Relaxed structures: TiSi2O6

In TiSi2O6, every Ti atom was replaced by Ge, Zr or Hf. Each began in the structure of TiSi2O6, and the atoms and the lattice relaxed within its symmetry.

TiSi2O6 (C2), relaxed in PBEsol (VASP):
{"group": "C2", "cell": {"a": 9.401, "b": 4.967, "c": 5.689, "beta": 91.36}, "sites": [["O", "4c", 0.0979, 0.3295, 0.2047], ["O", "4c", 0.125, 0.7422, 0.8404], ["O", "4c", 0.2221, 0.9258, 0.434], ["Si", "4c", 0.2432, 0.2326, 0.3405], ["Ti", "2a", 0, 0.5401, 0]]}

TiSi2O6 (C2), relaxed in LDA (SIESTA):
{"group": "C2", "cell": {"a": 9.021, "b": 4.68, "c": 5.41, "beta": 90.58}, "sites": [["O", "4c", 0.0709, 0.3322, 0.2377], ["O", "4c", 0.1448, 0.7792, 0.8712], ["O", "4c", 0.2218, 0.8841, 0.4055], ["Si", "4c", 0.2304, 0.2226, 0.3381], ["Ti", "2a", 0, 0.5638, 0]]}

GeSi2O6 (C2), relaxed in PBEsol (VASP):
{"group": "C2", "cell": {"a": 8.665, "b": 4.932, "c": 5.511, "beta": 90.65}, "sites": [["Ge", "2a", 0, 0.4655, 0], ["O", "4c", 0.0631, 0.6689, 0.7623], ["O", "4c", 0.1464, 0.257, 0.1113], ["O", "4c", 0.2115, 0.0731, 0.5559], ["Si", "4c", 0.23, 0.7683, 0.6631]]}

GeSi2O6 (C2), relaxed in LDA (SIESTA):
{"group": "C2", "cell": {"a": 8.342, "b": 4.709, "c": 5.386, "beta": 90.51}, "sites": [["Ge", "2a", 0, 0.4496, 0], ["O", "4c", 0.0485, 0.6659, 0.7471], ["O", "4c", 0.1551, 0.2275, 0.1015], ["O", "4c", 0.2092, 0.1054, 0.578], ["Si", "4c", 0.224, 0.7764, 0.6629]]}

ZrSi2O6 (C2), relaxed in PBEsol (VASP):
{"group": "C2", "cell": {"a": 9.922, "b": 4.904, "c": 5.811, "beta": 92.25}, "sites": [["O", "4c", 0.1076, 0.3216, 0.2069], ["O", "4c", 0.1262, 0.7632, 0.8185], ["O", "4c", 0.2315, 0.909, 0.4196], ["Si", "4c", 0.2455, 0.2293, 0.3448], ["Zr", "2a", 0, 0.5538, 0]]}

ZrSi2O6 (C2), relaxed in LDA (SIESTA):
{"group": "C2", "cell": {"a": 9.573, "b": 4.606, "c": 5.474, "beta": 94.0}, "sites": [["O", "4c", 0.0789, 0.3195, 0.2373], ["O", "4c", 0.1501, 0.8, 0.8452], ["O", "4c", 0.2267, 0.8658, 0.3906], ["Si", "4c", 0.2325, 0.2162, 0.3407], ["Zr", "2a", 0, 0.5971, 0]]}

HfSi2O6 (C2), relaxed in PBEsol (VASP):
{"group": "C2", "cell": {"a": 9.838, "b": 4.911, "c": 5.791, "beta": 92.22}, "sites": [["Hf", "2a", 0, 0.5521, 0], ["O", "4c", 0.1069, 0.3223, 0.2057], ["O", "4c", 0.1251, 0.7615, 0.8199], ["O", "4c", 0.2308, 0.9105, 0.4203], ["Si", "4c", 0.2456, 0.2297, 0.3442]]}

HfSi2O6 (C2), relaxed in LDA (SIESTA):
{"group": "C2", "cell": {"a": 9.521, "b": 4.617, "c": 5.465, "beta": 93.71}, "sites": [["Hf", "2a", 0, 0.5915, 0], ["O", "4c", 0.08, 0.3218, 0.2355], ["O", "4c", 0.1474, 0.7969, 0.8457], ["O", "4c", 0.2265, 0.8683, 0.3916], ["Si", "4c", 0.2335, 0.2173, 0.3404]]}

GeSi2O6 (C2), held on the lattice of TiSi2O6, relaxed in PBEsol (VASP):
{"group": "C2", "cell": {"a": 9.403, "b": 4.966, "c": 5.688, "beta": 91.38}, "sites": [["Ge", "2a", 0, 0.5263, 0], ["O", "4c", 0.1037, 0.3218, 0.185], ["O", "4c", 0.1139, 0.7288, 0.8376], ["O", "4c", 0.2192, 0.9474, 0.4523], ["Si", "4c", 0.2479, 0.2389, 0.3323]]}

GeSi2O6 (C2), held on the lattice of TiSi2O6, relaxed in LDA (SIESTA):
{"group": "C2", "cell": {"a": 9.019, "b": 4.68, "c": 5.411, "beta": 90.56}, "sites": [["Ge", "2a", 0, 0.5525, 0], ["O", "4c", 0.0732, 0.3303, 0.231], ["O", "4c", 0.1381, 0.7744, 0.8773], ["O", "4c", 0.2202, 0.8931, 0.4135], ["Si", "4c", 0.2346, 0.226, 0.3314]]}
